Relaxed structures: In4GaAl2P7

Hydrostatic pressure was applied to In4GaAl2P7. The atoms and the lattice relaxed at each pressure.

In4GaAl2P7 (R3m), relaxed in PBE (SIESTA):
{"group": "R3m", "cell": {"a": 4.097, "c": 70.412}, "sites": [["Al", "3a", 0, 0, 0.143], ["Al", "3a", 0, 0, 0.5706], ["Ga", "3a", 0, 0, 0.7151], ["In", "3a", 0, 0, 0.001], ["In", "3a", 0, 0, 0.2842], ["In", "3a", 0, 0, 0.429], ["In", "3a", 0, 0, 0.8566], ["P", "3a", 0, 0, 0.1091], ["P", "3a", 0, 0, 0.2473], ["P", "3a", 0, 0, 0.3922], ["P", "3a", 0, 0, 0.5367], ["P", "3a", 0, 0, 0.681], ["P", "3a", 0, 0, 0.8197], ["P", "3a", 0, 0, 0.9644]]}

In4GaAl2P7 (R3m), at 0.5 GPa, relaxed in PBEsol (VASP):
{"group": "R3m", "cell": {"a": 4.019, "c": 69.045}, "sites": [["Al", "3a", 0, 0, 0.1429], ["Al", "3a", 0, 0, 0.5707], ["Ga", "3a", 0, 0, 0.7151], ["In", "3a", 0, 0, 0.0011], ["In", "3a", 0, 0, 0.2844], ["In", "3a", 0, 0, 0.4288], ["In", "3a", 0, 0, 0.8565], ["P", "3a", 0, 0, 0.1089], ["P", "3a", 0, 0, 0.2475], ["P", "3a", 0, 0, 0.392], ["P", "3a", 0, 0, 0.5367], ["P", "3a", 0, 0, 0.6811], ["P", "3a", 0, 0, 0.8197], ["P", "3a", 0, 0, 0.9645]]}

In4GaAl2P7 (R3m), at 0.5 GPa, relaxed in PBE (SIESTA):
{"group": "R3m", "cell": {"a": 4.087, "c": 70.252}, "sites": [["Al", "3a", 0, 0, 0.4294], ["Al", "3a", 0, 0, 0.857], ["Ga", "3a", 0, 0, 0.2849], ["In", "3a", 0, 0, 0.1434], ["In", "3a", 0, 0, 0.571], ["In", "3a", 0, 0, 0.7158], ["In", "3a", 0, 0, 0.999], ["P", "3a", 0, 0, 0.0356], ["P", "3a", 0, 0, 0.1803], ["P", "3a", 0, 0, 0.319], ["P", "3a", 0, 0, 0.4633], ["P", "3a", 0, 0, 0.6078], ["P", "3a", 0, 0, 0.7527], ["P", "3a", 0, 0, 0.8909]]}

In4GaAl2P7 (R3m), at 1 GPa, relaxed in PBEsol (VASP):
{"group": "R3m", "cell": {"a": 4.01, "c": 68.901}, "sites": [["Al", "3a", 0, 0, 0.143], ["Al", "3a", 0, 0, 0.5707], ["Ga", "3a", 0, 0, 0.7151], ["In", "3a", 0, 0, 0.0011], ["In", "3a", 0, 0, 0.2844], ["In", "3a", 0, 0, 0.4288], ["In", "3a", 0, 0, 0.8565], ["P", "3a", 0, 0, 0.1089], ["P", "3a", 0, 0, 0.2475], ["P", "3a", 0, 0, 0.392], ["P", "3a", 0, 0, 0.5367], ["P", "3a", 0, 0, 0.6811], ["P", "3a", 0, 0, 0.8197], ["P", "3a", 0, 0, 0.9645]]}

In4GaAl2P7 (R3m), at 1 GPa, relaxed in PBE (SIESTA):
{"group": "R3m", "cell": {"a": 4.077, "c": 70.09}, "sites": [["Al", "3a", 0, 0, 0.143], ["Al", "3a", 0, 0, 0.5706], ["Ga", "3a", 0, 0, 0.7151], ["In", "3a", 0, 0, 0.001], ["In", "3a", 0, 0, 0.2842], ["In", "3a", 0, 0, 0.429], ["In", "3a", 0, 0, 0.8566], ["P", "3a", 0, 0, 0.1091], ["P", "3a", 0, 0, 0.2473], ["P", "3a", 0, 0, 0.3922], ["P", "3a", 0, 0, 0.5367], ["P", "3a", 0, 0, 0.681], ["P", "3a", 0, 0, 0.8197], ["P", "3a", 0, 0, 0.9644]]}

In4GaAl2P7 (R3m), at 2 GPa, relaxed in PBEsol (VASP):
{"group": "R3m", "cell": {"a": 3.993, "c": 68.626}, "sites": [["Al", "3a", 0, 0, 0.4292], ["Al", "3a", 0, 0, 0.857], ["Ga", "3a", 0, 0, 0.2849], ["In", "3a", 0, 0, 0.1435], ["In", "3a", 0, 0, 0.5713], ["In", "3a", 0, 0, 0.7157], ["In", "3a", 0, 0, 0.9989], ["P", "3a", 0, 0, 0.0355], ["P", "3a", 0, 0, 0.1803], ["P", "3a", 0, 0, 0.3189], ["P", "3a", 0, 0, 0.4633], ["P", "3a", 0, 0, 0.608], ["P", "3a", 0, 0, 0.7525], ["P", "3a", 0, 0, 0.8911]]}

In4GaAl2P7 (R3m), at 2 GPa, relaxed in SCAN (VASP):
{"group": "R3m", "cell": {"a": 3.998, "c": 68.813}, "sites": [["Al", "3a", 0, 0, 0.4293], ["Al", "3a", 0, 0, 0.857], ["Ga", "3a", 0, 0, 0.285], ["In", "3a", 0, 0, 0.1435], ["In", "3a", 0, 0, 0.5712], ["In", "3a", 0, 0, 0.7156], ["In", "3a", 0, 0, 0.9989], ["P", "3a", 0, 0, 0.0354], ["P", "3a", 0, 0, 0.1804], ["P", "3a", 0, 0, 0.3189], ["P", "3a", 0, 0, 0.4633], ["P", "3a", 0, 0, 0.6079], ["P", "3a", 0, 0, 0.7525], ["P", "3a", 0, 0, 0.891]]}

In4GaAl2P7 (R3m), at 2 GPa, relaxed in PBE (SIESTA):
{"group": "R3m", "cell": {"a": 4.057, "c": 69.78}, "sites": [["Al", "3a", 0, 0, 0.4294], ["Al", "3a", 0, 0, 0.8569], ["Ga", "3a", 0, 0, 0.2849], ["In", "3a", 0, 0, 0.1435], ["In", "3a", 0, 0, 0.571], ["In", "3a", 0, 0, 0.7159], ["In", "3a", 0, 0, 0.999], ["P", "3a", 0, 0, 0.0356], ["P", "3a", 0, 0, 0.1803], ["P", "3a", 0, 0, 0.3189], ["P", "3a", 0, 0, 0.4632], ["P", "3a", 0, 0, 0.6078], ["P", "3a", 0, 0, 0.7527], ["P", "3a", 0, 0, 0.8908]]}
